Relaxed structures: LaY3In2

The outermost plane of In on both faces of a (110) film of LaY3In2 was replaced by Al, Ga or Pb. The film has 24 atoms in its cell. They relaxed, at the in-plane lattice that an earlier step gave it.

A (110) film of LaY3In2, about 9 Å thick ({10-10} on the underlying hexagonal axes), relaxed in PBEsol:
24
Lattice="6.6621 0 0 0 10.8447 0 0 0 20.8491" pbc="T T F"
Y 1.412 5.571 6.637
Y 1.413 10.599 6.592
In 4.744 10.586 6.65
In 4.744 5.561 6.794
La 3.196 2.671 7.752
La 6.292 2.67 7.752
Y 3.123 8.092 8.215
Y 6.365 8.093 8.215
Y 4.743 0.002 9.622
In 1.413 5.412 9.677
In 1.413 10.732 9.663
Y 4.744 5.357 9.828
Y 1.413 2.675 11.021
In 4.744 2.62 11.172
Y 1.412 8.03 11.227
In 4.744 8.146 11.186
Y 3.034 10.784 12.634
Y 6.454 10.785 12.634
La 2.961 5.362 13.097
La 6.527 5.361 13.098
In 1.413 2.472 14.056
Y 4.743 2.461 14.213
In 1.413 8.291 14.199
Y 4.745 8.279 14.257

A (110) film of LaY3In2, about 9 Å thick ({10-10} on the underlying hexagonal axes), relaxed in r2SCAN:
24
Lattice="6.6621 0 0 0 10.8447 0 0 0 20.8491" pbc="T T F"
Y 1.413 5.611 6.494
Y 1.413 10.579 6.505
In 4.744 10.573 6.591
In 4.744 5.588 6.716
La 3.196 2.688 7.633
La 6.292 2.688 7.633
Y 3.122 8.09 8.167
Y 6.366 8.09 8.167
Y 4.744 0.032 9.605
In 1.413 5.412 9.593
In 1.413 10.729 9.637
Y 4.744 5.341 9.822
Y 1.413 2.692 11.027
Y 1.413 8 11.244
In 4.744 8.148 11.212
In 4.744 2.62 11.256
Y 3.035 10.788 12.682
Y 6.453 10.788 12.682
La 2.961 5.345 13.217
La 6.527 5.345 13.216
In 1.413 2.445 14.133
In 1.413 8.304 14.258
Y 4.744 8.298 14.344
Y 4.744 2.422 14.355

A (110) film of LaY3In2, about 9 Å thick ({10-10} on the underlying hexagonal axes), with Al for the outermost In, relaxed in PBEsol:
24
Lattice="6.6621 0 0 0 10.8447 0 0 0 20.6647" pbc="T T F"
Y 1.415 10.636 6.549
Y 1.411 5.545 6.593
Al 4.744 10.612 6.686
Al 4.744 5.542 6.808
La 3.214 2.677 7.66
La 6.274 2.675 7.661
Y 3.139 8.093 8.076
Y 6.348 8.095 8.075
Y 4.743 10.832 9.545
In 1.413 5.408 9.608
In 1.412 10.737 9.587
Y 4.745 5.367 9.716
Y 1.414 2.665 10.949
In 4.744 2.625 11.057
Y 1.412 8.045 11.12
In 4.743 8.14 11.078
Y 3.017 10.782 12.589
Y 6.47 10.785 12.589
La 2.943 5.357 13.004
La 6.545 5.355 13.004
Al 1.413 2.491 13.857
Al 1.413 8.265 13.978
Y 4.742 2.488 14.072
Y 4.746 8.242 14.116

A (110) film of LaY3In2, about 9 Å thick ({10-10} on the underlying hexagonal axes), with Al for the outermost In, relaxed in r2SCAN:
24
Lattice="6.6621 0 0 0 10.8447 0 0 0 20.6647" pbc="T T F"
Y 1.413 5.567 6.471
Y 1.413 10.618 6.466
Al 4.744 10.603 6.629
Al 4.744 5.556 6.738
La 3.217 2.684 7.551
La 6.271 2.684 7.551
Y 3.139 8.087 8.017
Y 6.349 8.087 8.017
Y 4.744 0.001 9.532
In 1.413 5.41 9.537
In 1.413 10.737 9.555
Y 4.744 5.356 9.705
Y 1.413 2.676 10.96
In 4.744 2.623 11.128
Y 1.413 8.032 11.132
In 4.744 8.141 11.109
Y 3.018 10.79 12.648
Y 6.47 10.79 12.648
La 2.94 5.348 13.113
La 6.548 5.348 13.113
Al 1.413 2.477 13.926
Al 1.413 8.275 14.036
Y 4.744 2.466 14.194
Y 4.744 8.259 14.199

A (110) film of LaY3In2, about 9 Å thick ({10-10} on the underlying hexagonal axes), with Ga for the outermost In, relaxed in PBEsol:
24
Lattice="6.6621 0 0 0 10.8447 0 0 0 20.6647" pbc="T T F"
Y 1.855 10.695 6.621
Y 0.972 5.555 6.678
Ga 4.814 10.746 6.76
Ga 4.681 5.648 6.863
La 3.255 2.99 7.584
La 6.347 2.452 7.729
Y 6.285 8.377 7.886
Y 3.072 7.877 8.078
In 1.267 10.72 9.609
Y 4.503 10.834 9.586
In 1.568 5.356 9.654
Y 4.983 5.425 9.707
Y 1.652 2.607 10.958
In 4.899 2.677 11.011
Y 1.172 8.043 11.078
In 4.598 8.157 11.056
Y 6.403 0.155 12.586
Y 2.954 10.5 12.779
La 3.016 5.58 12.936
La 6.587 5.042 13.08
Ga 1.35 2.384 13.802
Ga 1.483 8.132 13.904
Y 4.303 2.478 13.987
Y 5.186 8.182 14.044

A (110) film of LaY3In2, about 9 Å thick ({10-10} on the underlying hexagonal axes), with Ga for the outermost In, relaxed in r2SCAN:
24
Lattice="6.6621 0 0 0 10.8447 0 0 0 20.6647" pbc="T T F"
Y 1.056 5.535 6.534
Y 1.78 10.645 6.51
Ga 4.771 10.675 6.728
Ga 4.74 5.592 6.821
La 3.245 2.902 7.517
La 6.307 2.475 7.609
Y 6.31 8.301 7.858
Y 3.102 7.88 7.997
In 1.487 5.384 9.576
In 1.328 10.741 9.56
Y 4.577 10.814 9.583
Y 4.901 5.39 9.705
Y 1.57 2.643 10.96
In 4.818 2.648 11.088
Y 1.246 8.063 11.082
In 4.659 8.136 11.104
Y 6.433 0.152 12.668
Y 2.979 10.576 12.807
La 6.576 5.13 13.148
La 2.976 5.558 13.056
Ga 1.409 2.44 13.844
Ga 1.44 8.202 13.937
Y 4.387 2.497 14.13
Y 5.111 8.232 14.155

A (110) film of LaY3In2, about 9 Å thick ({10-10} on the underlying hexagonal axes), with Pb for the outermost In, relaxed in PBEsol:
24
Lattice="6.6621 0 0 0 10.8447 0 0 0 20.6647" pbc="T T F"
Y 1.413 5.477 6.494
Pb 4.744 10.596 6.539
Pb 4.744 5.562 6.584
Y 1.413 10.695 6.561
La 3.252 2.683 7.78
La 6.236 2.683 7.78
Y 3.139 8.065 7.959
Y 6.349 8.065 7.958
In 1.413 5.399 9.551
In 1.413 10.759 9.625
Y 4.744 10.819 9.629
Y 4.744 5.356 9.724
Y 1.413 2.676 10.941
Y 1.413 8.058 11.036
In 4.744 8.118 11.04
In 4.744 2.633 11.114
Y 3.018 10.812 12.706
Y 6.47 10.812 12.706
La 2.905 5.349 12.884
La 6.583 5.349 12.884
Pb 1.413 2.471 14.081
Y 4.744 8.182 14.103
Pb 1.413 8.281 14.126
Y 4.744 2.555 14.171

A (110) film of LaY3In2, about 9 Å thick ({10-10} on the underlying hexagonal axes), with Pb for the outermost In, relaxed in r2SCAN:
24
Lattice="6.6621 0 0 0 10.8447 0 0 0 20.6647" pbc="T T F"
Y 1.413 5.479 6.356
Y 1.413 10.692 6.44
Pb 4.744 5.585 6.496
Pb 4.744 10.573 6.463
La 3.26 2.684 7.733
La 6.227 2.684 7.733
Y 3.13 8.062 7.908
Y 6.358 8.062 7.908
In 1.413 5.403 9.483
In 1.413 10.755 9.574
Y 4.744 10.826 9.606
Y 4.744 5.35 9.704
Y 1.413 2.683 10.961
Y 1.413 8.052 11.059
In 4.744 8.122 11.091
In 4.744 2.629 11.181
Y 3.027 10.815 12.757
Y 6.461 10.815 12.757
La 2.896 5.349 12.932
La 6.591 5.349 12.932
Pb 1.413 2.448 14.169
Y 4.744 8.185 14.224
Pb 1.413 8.304 14.202
Y 4.744 2.554 14.309
